Relaxed structures: FeCo2Ga

In FeCo2Ga, every Fe atom was replaced by Al, Zn, Ru or Hf. Each began in the structure of FeCo2Ga, and the atoms and the lattice relaxed within its symmetry.

FeCo2Ga (Fm-3m), spin-polarized, relaxed in TPSS (VASP):
{"group": "Fm-3m", "cell": {"a": 5.661}, "sites": [["Co", "8c", 0.25, 0.25, 0.25], ["Fe", "4a", 0, 0, 0], ["Ga", "4b", 0, 0, 0.5]]}

FeCo2Ga (Fm-3m), spin-polarized, relaxed in HSE06 (our DFT code):
{"group": "Fm-3m", "cell": {"a": 5.805}, "sites": [["Co", "8c", 0.25, 0.25, 0.25], ["Fe", "4a", 0, 0, 0], ["Ga", "4b", 0, 0, 0.5]]}

AlCo2Ga (Fm-3m), relaxed in HISS (our DFT code):
{"group": "Fm-3m", "cell": {"a": 5.608}, "sites": [["Al", "4a", 0, 0, 0], ["Co", "8c", 0.25, 0.25, 0.25], ["Ga", "4b", 0, 0, 0.5]]}

AlCo2Ga (Fm-3m), relaxed in HSE06 (our DFT code):
{"group": "Fm-3m", "cell": {"a": 5.646}, "sites": [["Al", "4a", 0, 0, 0], ["Co", "8c", 0.25, 0.25, 0.25], ["Ga", "4b", 0, 0, 0.5]]}

ZnCo2Ga (Fm-3m), relaxed in r2SCAN (our DFT code):
{"group": "Fm-3m", "cell": {"a": 5.672}, "sites": [["Co", "8c", 0.25, 0.25, 0.25], ["Ga", "4b", 0, 0, 0.5], ["Zn", "4a", 0, 0, 0]]}

ZnCo2Ga (Fm-3m), relaxed in PBEsol (our DFT code):
{"group": "Fm-3m", "cell": {"a": 5.66}, "sites": [["Co", "8c", 0.25, 0.25, 0.25], ["Ga", "4b", 0, 0, 0.5], ["Zn", "4a", 0, 0, 0]]}

ZnCo2Ga (Fm-3m), relaxed in SOGGA (VASP):
{"group": "Fm-3m", "cell": {"a": 5.645}, "sites": [["Co", "8c", 0.25, 0.25, 0.25], ["Ga", "4b", 0, 0, 0.5], ["Zn", "4a", 0, 0, 0]]}

ZnCo2Ga (Fm-3m), relaxed in TPSS (VASP):
{"group": "Fm-3m", "cell": {"a": 5.674}, "sites": [["Co", "8c", 0.25, 0.25, 0.25], ["Ga", "4b", 0, 0, 0.5], ["Zn", "4a", 0, 0, 0]]}

ZnCo2Ga (Fm-3m), relaxed in HISS (our DFT code):
{"group": "Fm-3m", "cell": {"a": 5.642}, "sites": [["Co", "8c", 0.25, 0.25, 0.25], ["Ga", "4b", 0, 0, 0.5], ["Zn", "4a", 0, 0, 0]]}

ZnCo2Ga (Fm-3m), relaxed in HSE06 (our DFT code):
{"group": "Fm-3m", "cell": {"a": 5.677}, "sites": [["Co", "8c", 0.25, 0.25, 0.25], ["Ga", "4b", 0, 0, 0.5], ["Zn", "4a", 0, 0, 0]]}

RuCo2Ga (Fm-3m), spin-polarized, relaxed in PBEsol (our DFT code):
{"group": "Fm-3m", "cell": {"a": 5.784}, "sites": [["Co", "8c", 0.25, 0.25, 0.25], ["Ga", "4b", 0, 0, 0.5], ["Ru", "4a", 0, 0, 0]]}

RuCo2Ga (Fm-3m), spin-polarized, relaxed in LDA (VASP):
{"group": "Fm-3m", "cell": {"a": 5.719}, "sites": [["Co", "8c", 0.25, 0.25, 0.25], ["Ga", "4b", 0, 0, 0.5], ["Ru", "4a", 0, 0, 0]]}

RuCo2Ga (Fm-3m), spin-polarized, relaxed in SOGGA (VASP):
{"group": "Fm-3m", "cell": {"a": 5.765}, "sites": [["Co", "8c", 0.25, 0.25, 0.25], ["Ga", "4b", 0, 0, 0.5], ["Ru", "4a", 0, 0, 0]]}

RuCo2Ga (Fm-3m), spin-polarized, relaxed in TPSS (VASP):
{"group": "Fm-3m", "cell": {"a": 5.82}, "sites": [["Co", "8c", 0.25, 0.25, 0.25], ["Ga", "4b", 0, 0, 0.5], ["Ru", "4a", 0, 0, 0]]}

RuCo2Ga (Fm-3m), spin-polarized, relaxed in HISS (our DFT code):
{"group": "Fm-3m", "cell": {"a": 5.931}, "sites": [["Co", "8c", 0.25, 0.25, 0.25], ["Ga", "4b", 0, 0, 0.5], ["Ru", "4a", 0, 0, 0]]}

RuCo2Ga (Fm-3m), spin-polarized, relaxed in HSE06 (our DFT code):
{"group": "Fm-3m", "cell": {"a": 5.884}, "sites": [["Co", "8c", 0.25, 0.25, 0.25], ["Ga", "4b", 0, 0, 0.5], ["Ru", "4a", 0, 0, 0]]}

HfCo2Ga (Fm-3m), spin-polarized, relaxed in SOGGA (VASP):
{"group": "Fm-3m", "cell": {"a": 5.925}, "sites": [["Co", "8c", 0.25, 0.25, 0.25], ["Ga", "4b", 0, 0, 0.5], ["Hf", "4a", 0, 0, 0]]}

HfCo2Ga (Fm-3m), spin-polarized, relaxed in TPSS (VASP):
{"group": "Fm-3m", "cell": {"a": 5.971}, "sites": [["Co", "8c", 0.25, 0.25, 0.25], ["Ga", "4b", 0, 0, 0.5], ["Hf", "4a", 0, 0, 0]]}

HfCo2Ga (Fm-3m), spin-polarized, relaxed in HISS (our DFT code) (doubtful):
{"group": "Fm-3m", "cell": {"a": 6.175}, "sites": [["Co", "8c", 0.25, 0.25, 0.25], ["Ga", "4b", 0, 0, 0.5], ["Hf", "4a", 0, 0, 0]]}

HfCo2Ga (Fm-3m), spin-polarized, relaxed in HSE06 (our DFT code) (doubtful):
{"group": "Fm-3m", "cell": {"a": 6.174}, "sites": [["Co", "8c", 0.25, 0.25, 0.25], ["Ga", "4b", 0, 0, 0.5], ["Hf", "4a", 0, 0, 0]]}

RuCo2Ga (Fm-3m), held on the lattice of FeCo2Ga, spin-polarized, relaxed in r2SCAN (our DFT code):
{"group": "Fm-3m", "cell": {"a": 5.671}, "sites": [["Co", "8c", 0.25, 0.25, 0.25], ["Ga", "4b", 0, 0, 0.5], ["Ru", "4a", 0, 0, 0]]}

RuCo2Ga (Fm-3m), held on the lattice of FeCo2Ga, spin-polarized, relaxed in PBEsol (our DFT code):
{"group": "Fm-3m", "cell": {"a": 5.636}, "sites": [["Co", "8c", 0.25, 0.25, 0.25], ["Ga", "4b", 0, 0, 0.5], ["Ru", "4a", 0, 0, 0]]}

RuCo2Ga (Fm-3m), held on the lattice of FeCo2Ga, spin-polarized, relaxed in SOGGA (VASP):
{"group": "Fm-3m", "cell": {"a": 5.619}, "sites": [["Co", "8c", 0.25, 0.25, 0.25], ["Ga", "4b", 0, 0, 0.5], ["Ru", "4a", 0, 0, 0]]}

RuCo2Ga (Fm-3m), held on the lattice of FeCo2Ga, spin-polarized, relaxed in TPSS (VASP):
{"group": "Fm-3m", "cell": {"a": 5.661}, "sites": [["Co", "8c", 0.25, 0.25, 0.25], ["Ga", "4b", 0, 0, 0.5], ["Ru", "4a", 0, 0, 0]]}

RuCo2Ga (Fm-3m), held on the lattice of FeCo2Ga, spin-polarized, relaxed in HISS (our DFT code):
{"group": "Fm-3m", "cell": {"a": 5.834}, "sites": [["Co", "8c", 0.25, 0.25, 0.25], ["Ga", "4b", 0, 0, 0.5], ["Ru", "4a", 0, 0, 0]]}

RuCo2Ga (Fm-3m), held on the lattice of FeCo2Ga, spin-polarized, relaxed in HSE06 (our DFT code):
{"group": "Fm-3m", "cell": {"a": 5.806}, "sites": [["Co", "8c", 0.25, 0.25, 0.25], ["Ga", "4b", 0, 0, 0.5], ["Ru", "4a", 0, 0, 0]]}
